Relaxed structures: BeBr2

In BeBr2, one Be atom in 9 was replaced by B, Al or Au. All runs used one cell of 27 atoms, in which the atoms and the lattice relaxed.

B substituting for Be in BeBr2 (P3121), 1 in 9, spin-polarized, relaxed in PBE (VASP):
27
Lattice="6.1595 0.0792 7.001 -3.1124 5.2559 7.09 -3.4398 -5.6793 7.2635" pbc="T T T"
Be -1.512 2.431 4.77
Br 0.647 2.117 5.309
Br -2.56 3.087 6.59
Br 0.455 -2.361 6.715
Be -1.623 -2.717 7.159
Br 3.769 -0.551 7.597
Br -2.469 -0.806 7.818
Br -1.82 -4.276 8.811
Br 1.406 1.761 8.867
Be 2.718 0.04 9.439
Be -3.638 -0.314 9.644
Br 1.204 -1.472 10.201
Br -2.033 3.503 10.34
Br 0.648 -4.985 11.039
Br 4.067 0.469 11.113
Br -2.348 0.065 11.349
Be 1.46 -2.938 11.789
Be -1.757 2.175 11.868
Br 3.511 -3.457 12.377
Br 0.455 1.808 12.455
Br 0.41 -2.493 13.695
Be 1.475 2.679 14.16
Be -1.711 -2.787 14.292
Br -2.08 -0.539 14.846
Br 1.229 1.443 15.983
B -3.328 -0.15 16.357
Br 1.042 -1.805 17.294

Al substituting for Be in BeBr2 (P3121), 1 in 9, spin-polarized, relaxed in PBE (VASP):
27
Lattice="6.3326 -0.053 7.2751 -3.0448 5.6141 7.1276 -2.9468 -5.553 7.1233" pbc="T T T"
Be -1.348 2.61 4.729
Br 0.804 2.179 5.253
Br -2.32 3.332 6.585
Br 0.83 -2.473 6.854
Be -1.395 -2.497 7.107
Br -1.852 -0.436 7.838
Br 4.169 -0.699 7.9
Br -2.107 -4.043 8.419
Br 1.508 1.491 8.849
Be -3.185 0.067 9.51
Be 2.927 -0.059 9.606
Br 1.505 -1.614 10.355
Br -1.65 4.082 10.474
Br -1.992 0.615 11.3
Br 4.18 0.59 11.338
Br 1.654 -5.082 11.554
Be 2.05 -2.97 12.024
Be -1.285 2.587 12.068
Br 4.213 -2.874 12.343
Br 0.865 2.241 12.523
Br 1.022 -2.357 13.869
Be -1.125 -2.71 14.248
Be 1.879 2.913 14.376
Br -1.852 -0.692 14.842
Br 1.647 1.508 16.053
Al -3.094 0.394 16.771
Br 1.769 -1.605 17.447

Au substituting for Be in BeBr2 (P3121), 1 in 9, spin-polarized, relaxed in PBE (VASP):
27
Lattice="6.2915 -0.0281 7.2486 -3.0598 5.4837 7.1511 -3.0793 -5.5733 7.2123" pbc="T T T"
Be -1.37 2.538 4.754
Br 0.767 2.11 5.31
Br -2.377 3.258 6.596
Br 0.74 -2.557 6.954
Be -1.45 -2.582 7.162
Br 4.02 -0.674 7.845
Br -1.959 -0.558 7.906
Br -2.185 -4.207 8.437
Br 1.486 1.583 8.914
Be -3.281 -0.059 9.6
Be 2.856 -0.025 9.611
Au -0.268 -5.002 9.803
Br 1.403 -1.558 10.402
Br -1.843 3.873 10.617
Br 4.15 0.532 11.333
Br -2.079 0.431 11.378
Be 1.913 -2.966 12.023
Be -1.415 2.443 12.137
Br 4.076 -2.961 12.386
Br 0.757 2.086 12.585
Br 0.899 -2.471 13.902
Be -1.288 -2.679 14.356
Be 1.788 2.813 14.388
Br -1.864 -0.647 14.828
Br 1.576 1.459 16.116
Br 1.62 -1.711 17.487
Br -1.482 0.398 18.586
